Relaxed structures: ScBi

In ScBi, every Bi atom was replaced by P or Sb. Each began in the structure of ScBi, and the atoms and the lattice relaxed within its symmetry.

ScSb (Fm-3m), held on the lattice of ScBi, relaxed in PBE (VASP):
{"group": "Fm-3m", "cell": {"a": 6.033}, "sites": [["Sb", "4b", 0, 0, 0.5], ["Sc", "4a", 0, 0, 0]]}
